Relaxed structures: Cd5ZnO6

One point defect at a time was put into Cd5ZnO6: O vacancy (site 3 of 3); Cd vacancy (site 1 of 3). The perfect cell has 36 atoms. Its lattice was held, and the atoms relaxed.

Cd5ZnO6 (P-3m1), relaxed in r2SCAN (VASP):
{"group": "P-3m1", "cell": {"a": 3.282, "c": 16.193}, "sites": [["Cd", "1a", 0, 0, 0], ["Cd", "2d", "1/3", "2/3", 0.1715], ["Cd", "2d", "1/3", "2/3", 0.657], ["O", "2c", 0, 0, 0.2573], ["O", "2d", "1/3", "2/3", 0.4301], ["O", "2d", "1/3", "2/3", 0.9142], ["Zn", "1b", 0, 0, 0.5]]}

A neutral O vacancy (site 3 of 3) in Cd5ZnO6 (P-3m1), 36-atom cell, spin-polarized, relaxed in r2SCAN (VASP):
{"group": "P31m", "cell": {"a": 5.684, "c": 16.193}, "sites": [["Cd", "1a", 0, 0, 0.1723], ["Cd", "1a", 0, 0, 0.6571], ["Cd", "2b", "1/3", "2/3", 0.1715], ["Cd", "2b", "1/3", "2/3", 0.6583], ["Cd", "3c", 0, 0.3334, 0.0006], ["Cd", "3c", 0, 0.6669, 0.8293], ["Cd", "3c", 0, 0.6861, 0.3441], ["O", "1a", 0, 0, 0.9129], ["O", "2b", "1/3", "2/3", 0.4322], ["O", "2b", "1/3", "2/3", 0.9135], ["O", "3c", 0, 0.3347, 0.7408], ["O", "3c", 0, 0.3438, 0.2577], ["O", "3c", 0, 0.6686, 0.0856], ["O", "3c", 0, 0.6777, 0.5661], ["Zn", "3c", 0, 0.3591, 0.501]]}

A neutral O vacancy (site 3 of 3) in Cd5ZnO6 (P-3m1), 36-atom cell, spin-polarized, relaxed in LDA (VASP):
{"group": "P31m", "cell": {"a": 5.601, "c": 15.98}, "sites": [["Cd", "1a", 0, 0, 0.1728], ["Cd", "1a", 0, 0, 0.6573], ["Cd", "2b", "1/3", "2/3", 0.1718], ["Cd", "2b", "1/3", "2/3", 0.6577], ["Cd", "3c", 0, 0.3334, 0.0007], ["Cd", "3c", 0, 0.6668, 0.8291], ["Cd", "3c", 0, 0.6859, 0.3447], ["O", "1a", 0, 0, 0.9127], ["O", "2b", "1/3", "2/3", 0.432], ["O", "2b", "1/3", "2/3", 0.9135], ["O", "3c", 0, 0.3352, 0.7403], ["O", "3c", 0, 0.3438, 0.2588], ["O", "3c", 0, 0.6687, 0.086], ["O", "3c", 0, 0.68, 0.5644], ["Zn", "3c", 0, 0.3567, 0.5014]]}

A neutral Cd vacancy (site 1 of 3) in Cd5ZnO6 (P-3m1), 36-atom cell, spin-polarized, relaxed in r2SCAN (VASP):
{"group": "P-31m", "cell": {"a": 5.684, "c": 16.193}, "sites": [["Cd", "2c", "1/3", "2/3", 0], ["Cd", "6k", 0, 0.3234, 0.8321], ["Cd", "6k", 0, 0.3351, 0.3417], ["O", "2e", 0, 0, 0.2554], ["O", "4h", "1/3", "2/3", 0.2586], ["O", "6k", 0, 0.332, 0.5699], ["O", "6k", 0, 0.3582, 0.0892], ["Zn", "1b", 0, 0, 0.5], ["Zn", "2d", "1/3", "2/3", 0.5]]}

A neutral Cd vacancy (site 1 of 3) in Cd5ZnO6 (P-3m1), 36-atom cell, spin-polarized, relaxed in LDA (VASP) (doubtful):
{"group": "P-31m", "cell": {"a": 5.601, "c": 15.98}, "sites": [["Cd", "2c", "1/3", "2/3", 0], ["Cd", "6k", 0, 0.3226, 0.8328], ["Cd", "6k", 0, 0.3352, 0.3414], ["O", "2e", 0, 0, 0.2563], ["O", "4h", "1/3", "2/3", 0.2584], ["O", "6k", 0, 0.332, 0.5694], ["O", "6k", 0, 0.3573, 0.089], ["Zn", "1b", 0, 0, 0.5], ["Zn", "2d", "1/3", "2/3", 0.5]]}
